RuIr4Ni5 (P3m1)

RuIr4Ni5 was derived from RuCo4Ni5 (P3m1; itself made from Co by substitution) by replacing Co by Ir.

Method
We optimised the atoms and lattice with plane-wave PBEsol in our DFT code, keeping the symmetry. We then ran the hybrid HSE06 (our DFT code) on the result. For comparison we relaxed it with the machine-learned potential PET-OMat-S.

Computing times, on virtual CPUs of a shared AMD EPYC server
Method | k-points | One run
PBEsol (our DFT code) | 15×15×2 | 2.5 min on 1 CPU
TM (VASP) | 15×15×2 | not given
HSE06 (our DFT code) | 14×14×2 | 2 min on 16 CPUs
PET-OMat-S | n/a | under 1 s on 1 CPU
PBEsol+DMFT (w2dynamics) | 20×20×2 | not given
One run is the wall time to compute the 10-atom cell from scratch, at fixed geometry with those k-points, plus any analysis of its bands, orbitals and charges, which differs between methods. DMFT's k-points and times are for primitive cells, which can have fewer atoms, and one run covers its bands and all the iterations of its loop.

HSE06 tends to make a metal's bands too wide and its moments too large, so a GGA is often nearer to measurement. The density of states is a broadened average over interpolated bands, and can be 20% or more from the value at the Fermi level itself. The spins were started parallel, and another order may lie lower.

Structure
The crystal is trigonal (P3m1). Its primitive cell in extended XYZ format, in Å:
10
Lattice="2.6548 0 0 -1.3274 2.2991 0 0 0 20.4208" pbc="T T T"
Ir 1.327 0.766 8.975
Ir 1.327 0.766 13.08
Ir 0 0 15.298
Ir 1.327 0.766 17.558
Ni 1.327 0.766 1.282
Ni 0 0 3.188
Ni 1.327 0.766 5.051
Ni 0 0 6.951
Ni 0 0 11.018
Ru 0 0 19.704

Properties
Property | PBEsol | HSE06 | PET-OMat-S
Formation energy (eV/atom) | 0.110 | n/a | 0.101
Spin moment per atom (μB) | 0.22 | 0.53 | n/a
Volume per atom (Å³) | 12.46 | n/a | 12.91
Bulk modulus (GPa) | n/a | n/a | 252
Density of states at E_F (states/eV per atom) | 1.53 | 0.44 | n/a

It has no band gap in PBEsol, and the states at the Fermi level are mainly Ni d and Ir d. It has none in HSE06 either. r2SCAN in the program VASP has no result, as it failed a test of convergence. The hybrid HISS in our DFT code has no result, as its electronic state failed the program's own checks. Dynamical mean-field theory (PBEsol+DMFT in w2dynamics; U = 8.5 eV and J = 0.93 eV on Ni d; U = 4.7 eV and J = 0.62 eV on Ru d) describes the paramagnet at 600 K. Such results depend on U and J. The paramagnet is a Fermi liquid. It has a mass enhancement of 1.8 and no large unscreened d moment.

Stability
At 0 K, PET-OMat-S finds no imaginary vibration at the zone centre. In PBEsol it is unstable against its elements.